Relaxed structures: TiMoP2

Films of TiMoP2 with (010) faces were cut to different thicknesses. Each has the bulk's composition, and bare surfaces. Indices refer to the conventional cell of the ordered crystal (Imm2). On the tetragonal axes of the simpler crystal in which Ti and Mo aren't told apart, (010) is of the type {100}. The in-plane lattice was held at the bulk's, and all atoms relaxed.

The (010) surface of TiMoP2 (Imm2), 4.9 Å film, relaxed in r2SCAN (VASP):
12
Lattice="3.1999 0 0 0 11.1675 0 0 0 16.2822" pbc="T T F"
P 0 1.711 6.472
P 1.6 4.622 6.595
Ti 0 8.572 6.56
Mo 1.6 11.131 6.622
Ti 1.6 2.743 8.141
Mo 0 5.594 8.141
P 1.6 7.544 8.141
P 0 10.269 8.141
P 1.6 4.622 9.687
Ti 0 8.572 9.722
Mo 1.6 11.131 9.66
P 0 1.711 9.811

The (010) surface of TiMoP2 (Imm2), 4.9 Å film, relaxed in PBEsol (VASP):
12
Lattice="3.1823 0 0 0 11.0014 0 0 0 16.2822" pbc="T T F"
P 0 1.72 6.491
Ti 0 8.395 6.539
P 1.591 4.571 6.579
Mo 1.591 10.97 6.651
Ti 1.591 2.716 8.141
Mo 0 5.522 8.141
P 1.591 7.446 8.141
P 0 10.064 8.141
Mo 1.591 10.97 9.631
P 1.591 4.571 9.704
Ti 0 8.395 9.744
P 0 1.72 9.791

The (010) surface of TiMoP2 (Imm2), 6.6 Å film, relaxed in r2SCAN (VASP):
16
Lattice="3.1999 0 0 0 11.1675 0 0 0 17.9233" pbc="T T F"
P 0 1.858 6.284
Mo 1.6 0.135 6.503
P 1.6 5.441 6.743
Ti 0 7.549 6.817
P 0 9.88 7.741
Ti 1.6 3.145 7.821
P 1.6 7.419 8.623
Mo 0 5.553 8.69
Mo 1.6 11.137 9.233
P 0 1.835 9.301
Ti 0 8.729 10.102
P 1.6 4.296 10.182
Ti 1.6 1.965 11.106
P 0 11.025 11.18
Mo 0 5.718 11.42
P 1.6 7.442 11.639

The (010) surface of TiMoP2 (Imm2), 6.6 Å film, relaxed in PBEsol (VASP):
16
Lattice="3.1823 0 0 0 11.0014 0 0 0 17.9233" pbc="T T F"
P 0 1.821 6.318
Mo 1.591 0.097 6.531
P 1.591 5.38 6.729
Ti 0 7.47 6.782
Ti 1.591 3.077 7.825
P 0 9.723 7.795
P 1.591 7.331 8.599
Mo 0 5.473 8.667
P 0 1.83 9.324
Mo 1.591 10.973 9.256
P 1.591 4.223 10.128
Ti 0 8.577 10.099
Ti 1.591 1.969 11.141
P 0 10.88 11.194
Mo 0 5.597 11.392
P 1.591 7.322 11.605

The (010) surface of TiMoP2 (Imm2), 8.2 Å film, relaxed in r2SCAN (VASP):
20
Lattice="3.1999 0 0 0 11.1675 0 0 0 19.5644" pbc="T T F"
P 0 1.643 6.426
P 1.6 4.69 6.538
Ti 0 8.612 6.551
Mo 1.6 11.063 6.623
Ti 1.6 2.776 8.014
P 1.6 7.482 8.049
Mo 0 5.596 8.143
P 0 10.25 8.224
Mo 1.6 0.08 9.782
P 0 1.943 9.782
P 1.6 4.619 9.782
Ti 0 8.334 9.782
P 0 10.25 11.341
Mo 0 5.596 11.421
P 1.6 7.482 11.515
Ti 1.6 2.776 11.55
Mo 1.6 11.063 12.941
P 1.6 4.69 13.026
Ti 0 8.612 13.013
P 0 1.643 13.138

The (010) surface of TiMoP2 (Imm2), 8.2 Å film, relaxed in PBEsol (VASP):
20
Lattice="3.1823 0 0 0 11.0014 0 0 0 19.5644" pbc="T T F"
P 0 1.649 6.468
P 1.591 4.633 6.525
Ti 0 8.446 6.554
Mo 1.591 10.903 6.64
Ti 1.591 2.742 8.037
P 1.591 7.379 8.071
Mo 0 5.505 8.155
P 0 10.083 8.224
Mo 1.591 0.073 9.782
P 0 1.93 9.782
P 1.591 4.545 9.782
Ti 0 8.202 9.782
P 0 10.083 11.34
Mo 0 5.505 11.409
Ti 1.591 2.742 11.527
P 1.591 7.379 11.493
Mo 1.591 10.903 12.925
P 1.591 4.633 13.04
Ti 0 8.446 13.01
P 0 1.649 13.097

The (010) surface of TiMoP2 (Imm2), 9.8 Å film, relaxed in r2SCAN (VASP):
24
Lattice="3.1999 0 0 0 11.1675 0 0 0 21.2055" pbc="T T F"
P 0 1.596 6.392
P 1.6 4.723 6.484
Ti 0 8.6 6.578
Mo 1.6 11.024 6.661
Ti 1.6 2.779 7.94
Mo 0 5.64 8.086
P 1.6 7.517 8.097
P 0 10.236 8.271
P 0 1.896 9.684
P 1.6 4.653 9.7
Mo 1.6 0.038 9.851
Ti 0 8.353 9.855
Ti 1.6 2.769 11.35
Mo 0 5.622 11.355
P 1.6 7.479 11.521
P 0 10.236 11.506
P 1.6 4.652 12.934
Mo 1.6 0.056 13.119
P 0 1.934 13.108
Ti 0 8.363 13.266
Mo 0 5.44 14.544
Ti 1.6 3.017 14.628
P 0 10.306 14.722
P 1.6 7.179 14.814

The (010) surface of TiMoP2 (Imm2), 9.8 Å film, relaxed in PBEsol (VASP):
24
Lattice="3.1823 0 0 0 11.0014 0 0 0 21.2055" pbc="T T F"
P 0 1.603 6.443
P 1.591 4.667 6.489
Ti 0 8.432 6.582
Mo 1.591 10.865 6.676
Ti 1.591 2.748 7.974
Mo 0 5.552 8.11
P 1.591 7.418 8.13
P 0 10.065 8.268
P 0 1.879 9.688
P 1.591 4.578 9.715
Mo 1.591 0.029 9.843
Ti 0 8.222 9.859
Ti 1.591 2.721 11.346
Mo 0 5.529 11.362
P 1.591 7.379 11.518
P 0 10.079 11.491
P 1.591 4.564 12.937
Mo 1.591 0.052 13.095
P 0 1.917 13.075
Ti 0 8.248 13.231
Mo 0 5.364 14.529
Ti 1.591 2.931 14.623
P 0 10.167 14.716
P 1.591 7.104 14.763
